Crystal record: Mg3TaO4 (Cmmm)

Mg3TaO4 was modelled from Mg3VO4 (Cmmm) by replacing V by Ta.

How was it computed?
The geometry is from r2SCAN (VASP, 520 eV cutoff) under symmetry constraints. Values from the machine-learned potential SevenNet-0 follow a separate relaxation.

Computing times, on virtual CPUs of a shared Intel Xeon server
Method | k-points | One run
r2SCAN (VASP) | 7×7×7 | 2.8 min on 6 CPUs
revTPSS (VASP) | 7×7×7 | 8.4 min on 2 CPUs
TASK (VASP) | 7×7×7 | 5.2 min on 2 CPUs
HSE06 (VASP) | 4×4×4 | 54 min on 16 CPUs
SevenNet-0 | n/a | 1.2 s on 1 CPU
One run is the wall time to compute the 16-atom cell from scratch, at fixed geometry with those k-points, plus any analysis of its bands, orbitals and charges, which differs between methods.

A machine-learned potential finds that this structure, once disturbed, distorts and gains at least 53 meV per atom. The density of states is a broadened average over interpolated bands, and can be 20% or more from the value at the Fermi level itself. A review of the runs doubts the band gap from r2SCAN (VASP), revTPSS (VASP), TASK (VASP) and HSE06 (VASP), as a missing or small moment may come from starting with too little spin, or none.

Where are the atoms?
data_Mg3TaO4
_symmetry_space_group_name_H-M 'Cmmm'
_symmetry_Int_Tables_number 65
_cell_length_a 6.226
_cell_length_b 8.736
_cell_length_c 2.885
_cell_angle_alpha 90
_cell_angle_beta 90
_cell_angle_gamma 90
loop_
_atom_site_label
_atom_site_fract_x
_atom_site_fract_y
_atom_site_fract_z
O1 0.2269 0 0.5
O2 0 0.242 0
Mg1 0 0 0
Mg2 0.25 0.25 0.5
Ta1 0 0.5 0

What does the calculation predict?
Property | Method and value
Formation energy (eV/atom) | r2SCAN gives −2.394
Volume per atom (Å³) | r2SCAN gives 9.81, SevenNet-0 gives 10.16
Density of states within 0.4 eV of E_F (states/eV per atom) | r2SCAN gives 0.30

It has no band gap in r2SCAN, and the states at the Fermi level are mainly Ta d.

What is known of its stability?
At 0 K, r2SCAN finds it unstable against strain.